Relaxed structures: NbFeSb

In NbFeSb, every Sb atom was replaced by P or Bi. Each began in the structure of NbFeSb, and the atoms and the lattice relaxed within its symmetry.

NbFeSb (F-43m), relaxed in BLYP (Quantum ESPRESSO):
{"group": "F-43m", "cell": {"a": 6.049}, "sites": [["Fe", "4d", 0.25, 0.25, 0.75], ["Nb", "4a", 0, 0, 0], ["Sb", "4b", 0, 0, 0.5]]}

NbFeSb (F-43m), relaxed in r2SCAN+rVV10 (VASP):
{"group": "F-43m", "cell": {"a": 5.912}, "sites": [["Fe", "4d", 0.25, 0.25, 0.75], ["Nb", "4a", 0, 0, 0], ["Sb", "4b", 0, 0, 0.5]]}

NbFeP (F-43m), relaxed in BLYP (Quantum ESPRESSO):
{"group": "F-43m", "cell": {"a": 5.642}, "sites": [["Fe", "4d", 0.25, 0.25, 0.75], ["Nb", "4a", 0, 0, 0], ["P", "4b", 0, 0, 0.5]]}

NbFeP (F-43m), relaxed in r2SCAN+rVV10 (VASP):
{"group": "F-43m", "cell": {"a": 5.519}, "sites": [["Fe", "4c", 0.25, 0.25, 0.25], ["Nb", "4a", 0, 0, 0], ["P", "4b", 0, 0, 0.5]]}

NbFeBi (F-43m), relaxed in BLYP (Quantum ESPRESSO):
{"group": "F-43m", "cell": {"a": 6.187}, "sites": [["Bi", "4b", 0, 0, 0.5], ["Fe", "4d", 0.25, 0.25, 0.75], ["Nb", "4a", 0, 0, 0]]}

NbFeBi (F-43m), relaxed in r2SCAN+rVV10 (VASP):
{"group": "F-43m", "cell": {"a": 6.031}, "sites": [["Bi", "4b", 0, 0, 0.5], ["Fe", "4d", 0.25, 0.25, 0.75], ["Nb", "4a", 0, 0, 0]]}

NbFeBi (F-43m), held on the lattice of NbFeSb, spin-polarized, relaxed in r2SCAN (VASP):
{"group": "F-43m", "cell": {"a": 5.923}, "sites": [["Bi", "4b", 0, 0, 0.5], ["Fe", "4c", 0.25, 0.25, 0.25], ["Nb", "4a", 0, 0, 0]]}

NbFeBi (F-43m), held on the lattice of NbFeSb, spin-polarized, relaxed in BLYP (Quantum ESPRESSO):
{"group": "F-43m", "cell": {"a": 6.049}, "sites": [["Bi", "4b", 0, 0, 0.5], ["Fe", "4d", 0.25, 0.25, 0.75], ["Nb", "4a", 0, 0, 0]]}

NbFeBi (F-43m), held on the lattice of NbFeSb, spin-polarized, relaxed in r2SCAN+rVV10 (VASP):
{"group": "F-43m", "cell": {"a": 5.912}, "sites": [["Bi", "4b", 0, 0, 0.5], ["Fe", "4c", 0.25, 0.25, 0.25], ["Nb", "4a", 0, 0, 0]]}
